Relaxed structures: Pb2SnMg2Se5

In Pb2SnMg2Se5, every Pb atom was replaced by Ca, Zn, Sr or Cd. Each began in the structure of Pb2SnMg2Se5, and the atoms and the lattice relaxed within its symmetry.

Ca2SnMg2Se5 (I4mm), relaxed in PBEsol (VASP):
{"group": "I4mm", "cell": {"a": 4.078, "c": 28.667}, "sites": [["Ca", "2a", 0, 0, 0.2006], ["Ca", "2a", 0, 0, 0.3992], ["Mg", "2a", 0, 0, 0.6023], ["Mg", "2a", 0, 0, 0.7983], ["Se", "2a", 0, 0, 0.1006], ["Se", "2a", 0, 0, 0.2988], ["Se", "2a", 0, 0, 0.5057], ["Se", "2a", 0, 0, 0.6988], ["Se", "2a", 0, 0, 0.8936], ["Sn", "2a", 0, 0, 0.0021]]}

Zn2SnMg2Se5 (I4mm), unstable to distortion according to a learned potential, relaxed in PBEsol (VASP):
{"group": "I4mm", "cell": {"a": 3.896, "c": 27.572}, "sites": [["Mg", "2a", 0, 0, 0.6053], ["Mg", "2a", 0, 0, 0.7974], ["Se", "2a", 0, 0, 0.1066], ["Se", "2a", 0, 0, 0.298], ["Se", "2a", 0, 0, 0.5031], ["Se", "2a", 0, 0, 0.7019], ["Se", "2a", 0, 0, 0.8963], ["Sn", "2a", 0, 0, 0.9994], ["Zn", "2a", 0, 0, 0.2011], ["Zn", "2a", 0, 0, 0.3909]]}

Sr2SnMg2Se5 (I4mm), unstable to distortion according to a learned potential, relaxed in PBEsol (VASP):
{"group": "I4mm", "cell": {"a": 4.195, "c": 29.447}, "sites": [["Mg", "2a", 0, 0, 0.6018], ["Mg", "2a", 0, 0, 0.8006], ["Se", "2a", 0, 0, 0.0975], ["Se", "2a", 0, 0, 0.2988], ["Se", "2a", 0, 0, 0.5097], ["Se", "2a", 0, 0, 0.6946], ["Se", "2a", 0, 0, 0.8911], ["Sn", "2a", 0, 0, 0.0046], ["Sr", "2a", 0, 0, 0.1993], ["Sr", "2a", 0, 0, 0.4018]]}

Cd2SnMg2Se5 (I4mm), relaxed in PBEsol (VASP):
{"group": "I4mm", "cell": {"a": 3.99, "c": 28.249}, "sites": [["Cd", "2a", 0, 0, 0.2011], ["Cd", "2a", 0, 0, 0.3974], ["Mg", "2a", 0, 0, 0.604], ["Mg", "2a", 0, 0, 0.7976], ["Se", "2a", 0, 0, 0.1019], ["Se", "2a", 0, 0, 0.2984], ["Se", "2a", 0, 0, 0.5041], ["Se", "2a", 0, 0, 0.6999], ["Se", "2a", 0, 0, 0.8954], ["Sn", "2a", 0, 0, 0.0003]]}

Ca2SnMg2Se5 (I4mm), held on the lattice of Pb2SnMg2Se5, relaxed in r2SCAN (VASP):
{"group": "I4mm", "cell": {"a": 4.209, "c": 29.533}, "sites": [["Ca", "2a", 0, 0, 0.2001], ["Ca", "2a", 0, 0, 0.397], ["Mg", "2a", 0, 0, 0.6027], ["Mg", "2a", 0, 0, 0.7996], ["Se", "2a", 0, 0, 0.1006], ["Se", "2a", 0, 0, 0.2973], ["Se", "2a", 0, 0, 0.5086], ["Se", "2a", 0, 0, 0.6968], ["Se", "2a", 0, 0, 0.8911], ["Sn", "2a", 0, 0, 0.0061]]}

Ca2SnMg2Se5 (I4mm), held on the lattice of Pb2SnMg2Se5, relaxed in PBEsol (VASP):
{"group": "I4mm", "cell": {"a": 4.169, "c": 29.109}, "sites": [["Ca", "2a", 0, 0, 0.2005], ["Ca", "2a", 0, 0, 0.3982], ["Mg", "2a", 0, 0, 0.6023], ["Mg", "2a", 0, 0, 0.7989], ["Se", "2a", 0, 0, 0.1006], ["Se", "2a", 0, 0, 0.2983], ["Se", "2a", 0, 0, 0.5064], ["Se", "2a", 0, 0, 0.6983], ["Se", "2a", 0, 0, 0.893], ["Sn", "2a", 0, 0, 0.0035]]}
